Relaxed structures: Mg3La3PdAu2

One point defect at a time was put into Mg3La3PdAu2: La-on-Mg antisite; Au vacancy. The perfect cell has 54 atoms. Its lattice was held, and the atoms relaxed.

Mg3La3PdAu2 (P31m), relaxed in r2SCAN:
{"group": "P31m", "cell": {"a": 7.855, "c": 4.217}, "sites": [["Au", "2b", "1/3", "2/3", 0.4996], ["La", "3c", 0, 0.415, 0], ["Mg", "3c", 0, 0.7697, 0.5002], ["Pd", "1a", 0, 0, 0.0003]]}

Mg3La3PdAu2 (P31m), relaxed in PBEsol:
{"group": "P31m", "cell": {"a": 7.722, "c": 4.203}, "sites": [["Au", "2b", "1/3", "2/3", 0.4996], ["La", "3c", 0, 0.4134, 0], ["Mg", "3c", 0, 0.7662, 0.5002], ["Pd", "1a", 0, 0, 0.0003]]}

A neutral La-on-Mg antisite in Mg3La3PdAu2 (P31m), 54-atom cell, relaxed in r2SCAN:
54
Lattice="7.8548 0 8.4336 -3.9274 6.8025 8.4336 -3.9274 -6.8025 8.4336" pbc="T T T"
La -0.893 1.547 2.156
Pd 0.072 -0.125 4.241
Mg -0.913 -1.57 6.338
Mg 1.816 0.005 6.338
Mg -0.909 1.574 6.261
La -2.202 -3.925 8.395
La 1.625 -2.815 8.434
La 4.5 -0.055 8.395
La -3.272 0.007 8.425
Pd -0.011 0.019 8.415
La 1.63 2.838 8.425
La -2.297 3.978 8.441
Pd -3.877 6.715 8.429
Au 0.021 -4.544 10.539
Au 3.925 -2.29 10.539
Au -3.921 -2.21 10.545
Mg -0.91 -1.548 10.532
Mg 1.796 0.014 10.532
Mg -0.91 1.576 10.525
Au -3.95 2.271 10.537
Au 3.874 2.29 10.545
Au 0.009 4.556 10.537
Mg -4.845 5.094 10.538
Mg -1.989 6.742 10.538
La 1.63 -2.822 12.638
La -3.276 0.005 12.63
Pd -0.009 0.016 12.629
La 1.634 2.839 12.63
La -2.291 3.968 12.631
La -2.183 -3.929 12.716
La 4.494 -0.074 12.716
Mg -0.911 -1.532 14.726
Mg 1.783 0.023 14.726
Mg -0.917 1.588 14.732
Au -3.912 2.255 14.749
Au 0.003 4.515 14.749
Mg 3.012 -5.217 14.839
Au 0.012 -4.547 14.774
Au -3.913 -2.259 14.756
Au 3.932 -2.284 14.774
Mg -6.019 0.033 14.783
Au 3.913 2.259 14.756
Mg 2.981 5.229 14.783
La 1.563 -2.708 16.796
La -3.218 -0.007 16.84
Pd -0.004 0.006 16.843
La 1.614 2.783 16.84
Mg -0.914 -1.557 18.982
Mg 1.805 0.013 18.982
Mg -0.901 1.56 18.977
La -3.228 0.001 21.104
Pd -0.005 0.009 21.131
La 1.613 2.796 21.104
La 1.559 -2.7 21.185

A neutral La-on-Mg antisite in Mg3La3PdAu2 (P31m), 54-atom cell, relaxed in PBEsol:
54
Lattice="7.7219 0 8.4051 -3.861 6.6874 8.4051 -3.861 -6.6874 8.4051" pbc="T T T"
La -0.899 1.557 2.135
Pd 0.058 -0.101 4.226
Mg -0.906 1.568 6.25
Mg -0.907 -1.571 6.317
Mg 1.814 0 6.317
La -2.184 -3.886 8.369
La 1.59 -2.754 8.41
La 4.458 -0.052 8.369
La -3.202 0.008 8.391
Pd -0.009 0.016 8.386
La 1.594 2.777 8.391
La -2.266 3.924 8.407
Pd -3.817 6.611 8.397
Au 0.02 -4.463 10.504
Au -3.848 -2.152 10.509
Au 3.856 -2.249 10.504
Mg -0.908 -1.55 10.495
Mg 1.796 0.011 10.495
Mg -0.907 1.571 10.489
Au -3.874 2.227 10.502
Au 3.787 2.256 10.509
Au 0.008 4.469 10.502
Mg -4.773 5.011 10.504
Mg -1.953 6.639 10.504
La 1.595 -2.763 12.599
La -3.197 0.007 12.595
Pd -0.006 0.011 12.589
La 1.593 2.772 12.595
La -2.26 3.914 12.589
La -2.169 -3.887 12.664
La 4.451 -0.065 12.664
Au 0.008 -4.468 14.722
Au -3.849 -2.219 14.707
Au 3.865 -2.241 14.722
Mg -0.906 -1.537 14.684
Mg -5.889 0.025 14.723
Mg 1.784 0.016 14.684
Mg -0.91 1.577 14.692
Au -3.846 2.222 14.7
Au 3.846 2.224 14.707
Au -0.001 4.442 14.7
Mg 2.923 5.113 14.723
Mg 2.951 -5.112 14.775
La 1.543 -2.672 16.747
La -3.157 -0.003 16.792
Pd -0.001 0.002 16.795
La 1.581 2.732 16.792
Mg -0.908 -1.556 18.92
Mg 1.802 0.009 18.92
Mg -0.9 1.558 18.913
La -3.168 0.003 21.029
La 1.582 2.745 21.029
La 1.539 -2.665 21.105
Pd -0.005 0.009 21.052

A neutral Au vacancy in Mg3La3PdAu2 (P31m), 54-atom cell, relaxed in r2SCAN:
{"group": "R3", "cell": {"a": 13.605, "c": 25.301}, "sites": [["Au", "3a", 0, 0, 0.0834], ["Au", "3a", 0, 0, 0.4162], ["Au", "3a", 0, 0, 0.5831], ["Au", "3a", 0, 0, 0.7503], ["Au", "3a", 0, 0, 0.9164], ["Au", "9b", 0.0005, 0.6678, 0.0833], ["Au", "9b", 0.0035, 0.6669, 0.9166], ["La", "9b", 0.1944, 0.7231, 0.5001], ["La", "9b", 0.1945, 0.1382, 0.1655], ["La", "9b", 0.1945, 0.7229, 0.1661], ["La", "9b", 0.1945, 0.7233, 0.6663], ["La", "9b", 0.1946, 0.1384, 0.6672], ["La", "9b", 0.1947, 0.7233, 0.0015], ["Mg", "9b", 0.0703, 0.4824, 0.9169], ["Mg", "9b", 0.0745, 0.4862, 0.5833], ["Mg", "9b", 0.0764, 0.4865, 0.0834], ["Mg", "9b", 0.0766, 0.4889, 0.2499], ["Mg", "9b", 0.0767, 0.4872, 0.4168], ["Mg", "9b", 0.0767, 0.256, 0.0832], ["Pd", "9b", 0.0001, 0.3328, 0.6668], ["Pd", "9b", 0.0002, 0.3329, 0.1666]]}

A neutral Au vacancy in Mg3La3PdAu2 (P31m), 54-atom cell, relaxed in PBEsol:
{"group": "R3", "cell": {"a": 13.375, "c": 25.215}, "sites": [["Au", "3a", 0, 0, 0.0835], ["Au", "3a", 0, 0, 0.4162], ["Au", "3a", 0, 0, 0.5831], ["Au", "3a", 0, 0, 0.7502], ["Au", "3a", 0, 0, 0.9164], ["Au", "9b", 0.0006, 0.6678, 0.0833], ["Au", "9b", 0.0033, 0.6668, 0.9166], ["La", "9b", 0.1949, 0.724, 0.5002], ["La", "9b", 0.1951, 0.7242, 0.6663], ["La", "9b", 0.1951, 0.1377, 0.1656], ["La", "9b", 0.1952, 0.1379, 0.667], ["La", "9b", 0.1953, 0.7246, 0.0014], ["La", "9b", 0.1954, 0.7245, 0.1662], ["Mg", "9b", 0.0725, 0.4853, 0.9169], ["Mg", "9b", 0.0761, 0.4887, 0.5834], ["Mg", "9b", 0.0774, 0.4888, 0.0834], ["Mg", "9b", 0.0777, 0.2549, 0.0831], ["Mg", "9b", 0.0777, 0.491, 0.2498], ["Mg", "9b", 0.0779, 0.4895, 0.4168], ["Pd", "9b", 0, 0.3327, 0.6668], ["Pd", "9b", 0.0011, 0.3342, 0.8333]]}
